Computed properties of Hf3ZnCd2Ga6 (C2/m)

Hf3ZnCd2Ga6 was modelled from HfZnGa2 (P4/mmm) by replacing 66.7% of the Zn by Cd in an ordered pattern.

Structure relaxed by r2SCAN in a DFT program. Relaxed separately: PBEsol and the machine-learned potential PET-OMat-S.

Computing times, on virtual CPUs of a shared Intel Xeon server
Method | k-points | One run
r2SCAN | 6×6×5 | 3.6 min on 1 CPU
PBEsol | 6×6×5 | 3.1 min on 1 CPU
HSE06 | 6×6×5 | 3 min on 8 CPUs
PET-OMat-S | n/a | under 1 s on 1 CPU
One run is the wall time to compute the 12-atom cell from scratch, at fixed geometry with those k-points, plus any analysis of its bands, orbitals and charges, which differs between methods.

The density of states is a broadened average over interpolated bands, and can be 20% or more from the value at the Fermi level itself.

The crystal is monoclinic (C2/m). Its primitive cell in POSCAR format:
Hf3ZnCd2Ga6
1.0
4.1761 -0.0003 3.9885
-0.0003 4.1761 3.9885
-4.168 -4.168 3.9806
Cd Zn Ga Hf
2 1 6 3
Direct
0.1701 0.1701 0.6733
0.4966 0.4966 0.9933
0.8333 0.8333 0.3333
0.9916 0.505 0.0068
0.3333 0.8333 0.3333
0.675 0.1617 0.6599
0.505 0.9916 0.0068
0.8333 0.3333 0.3333
0.1617 0.675 0.6599
0.9971 0.9971 0.0074
0.3333 0.3333 0.3333
0.6696 0.6696 0.6593

Property | r2SCAN | PBEsol | PET-OMat-S
Formation energy (eV/atom) | −0.319 | −0.344 | −0.286
Volume per atom (Å³) | 17.36 | 17.05 | 17.93
Bulk modulus (GPa) | n/a | 109 | 92
Density of states within 0.4 eV of E_F (states/eV per atom) | 0.28 | 0.31 | n/a
Shear modulus (GPa) | n/a | 57 | 42

It has no band gap in r2SCAN, and the states at the Fermi level are mainly Hf d and Ga p. It has none in HSE06 either.

At 0 K, r2SCAN finds no imaginary vibration at the zone centre. Its r2SCAN energy of mixing from HfZnGa2 and HfCdGa2 in the P4/mmm structure is +8 meV/atom.